Bi4SeS5 (P21/m)

Bi4SeS5 was derived from Bi2Se3 (Pnma) by replacing 83.3% of the Se by S in an ordered pattern.

PBEsol: plane-wave DFT, gave the structure
PET-OMat-S: machine-learned potential, relaxed for itself
r2SCAN: meta-GGA DFT, relaxed for itself

Computing times, on virtual CPUs of a shared Intel Xeon (Granite Rapids) server
Method | k-points | Work | Runs | Total CPU time
PBEsol | 2×5×2 | 5 cells of 20 atoms, relaxed, some with phonons, elastic constants and permittivity | 235 | 21 h
r2SCAN | 2×5×2 | 5 cells of 20 atoms, relaxed, some with phonons and permittivity | 183 | 30 h
PET-OMat-S | n/a | 5 cells of 20 atoms, relaxed, some with phonons | 133 | 1.8 min
This crystal was computed as one of a series. A total includes any relaxation, mostly from another method's geometry, and further runs for band edges, spin states, other properties or references, whose cells and meshes can differ.

Spin-orbit coupling is left out of the properties listed below, though the crystal holds Bi. The formation energy's elemental references include the S8 molecule.

The crystal is monoclinic (P21/m). Its primitive cell in POSCAR format:
Bi4SeS5
1.0
11.3053 0 -0.0444
0 3.986 0
-0.0421 0 10.9888
S Se Bi
10 2 8
Direct
0.7166 0.25 0.31
0.2834 0.75 0.69
0.3772 0.25 0.9434
0.6228 0.75 0.0566
0.1203 0.75 0.4438
0.8797 0.25 0.5562
0.0466 0.25 0.87
0.9534 0.75 0.13
0.4522 0.75 0.3705
0.5478 0.25 0.6295
0.7756 0.75 0.7991
0.2244 0.25 0.2009
0.8364 0.25 0.9719
0.1636 0.75 0.0281
0.6631 0.75 0.4721
0.3369 0.25 0.5279
0.5123 0.25 0.1748
0.4877 0.75 0.8252
0.9961 0.75 0.6724
0.0039 0.25 0.3276

Property | PBEsol | PET-OMat-S | r2SCAN
Band gap (eV) | 1.04 | n/a | 1.61
Formation energy (eV/atom) | −0.400 | −0.345 | n/a
Volume per atom (Å³) | 24.76 | 26.96 | 26.60
Bulk modulus (GPa) | 38 | n/a | n/a
Harmonic-mean electron mass (m_e) | 0.417 | n/a | n/a

In PBEsol the gap is nearly direct; the valence edge is mainly S p and Se p; the conduction edge is mainly Bi p.

At 0 K, PBEsol finds a vibration that is very soft or unstable.